Monoclinic LiScAlNbO6 from first principles

LiScAlNbO6 was modelled from LiBi2NbO6 (Pm; itself made from PbTiO3 by substitution) by replacing 50% of the Bi by Sc in an ordered pattern, then replacing Sc by Al, then replacing Bi by Sc.

Structure relaxed by PBEsol in the program VASP. Also run on that structure: r2SCAN (VASP). Relaxed separately: the machine-learned potential MACE-MPA-0+D3(BJ).

Computing times, on virtual CPUs of a shared server
Method | k-points | One run
PBEsol (VASP) | 6×6×3 | 2.5 min on 1 CPU
r2SCAN (VASP) | 6×6×3 | 6.8 min on 1 CPU
MACE-MPA-0+D3(BJ) | n/a | under 1 s on 1 CPU
One run is the wall time to compute the 10-atom cell from scratch, at fixed geometry with those k-points, plus any analysis of its bands, orbitals and charges, which differs between methods.

An atom moved by 0.9 Å as the cell relaxed, so its bonds may not be those that it was built with. The cell's proportions changed by 57% as it relaxed.

data_LiScAlNbO6
_symmetry_space_group_name_H-M 'Pm'
_symmetry_Int_Tables_number 6
_cell_length_a 5.113
_cell_length_b 3.338
_cell_length_c 7.536
_cell_angle_alpha 90
_cell_angle_beta 108.83
_cell_angle_gamma 90
loop_
_atom_site_label
_atom_site_fract_x
_atom_site_fract_y
_atom_site_fract_z
Li1 0.2051 0 0.4353
O1 0.4864 0.5 0.9894
O2 0.3164 0 0.7155
O3 0.9082 0.5 0.8565
O4 0.9481 0.5 0.5072
O5 0.8271 0 0.2118
O6 0.3709 0.5 0.344
Nb1 0.673 0.5 0.2753
Al1 0.1801 0.5 0.7556
Sc1 0.7042 0 0.9094

Band gap (eV): PBEsol gives 3.80, r2SCAN gives 4.22
Formation energy (eV/atom): PBEsol gives −2.931, MACE-MPA-0+D3(BJ) gives −2.978
Volume per atom (Å³): PBEsol gives 12.17, MACE-MPA-0+D3(BJ) gives 12.35
Bulk modulus (GPa): MACE-MPA-0+D3(BJ) gives 100

In PBEsol the gap is indirect; the valence edge is mainly O p; the conduction edge is mainly Nb d.

At 0 K, MACE-MPA-0+D3(BJ) finds no imaginary vibration in a supercell of 80 atoms.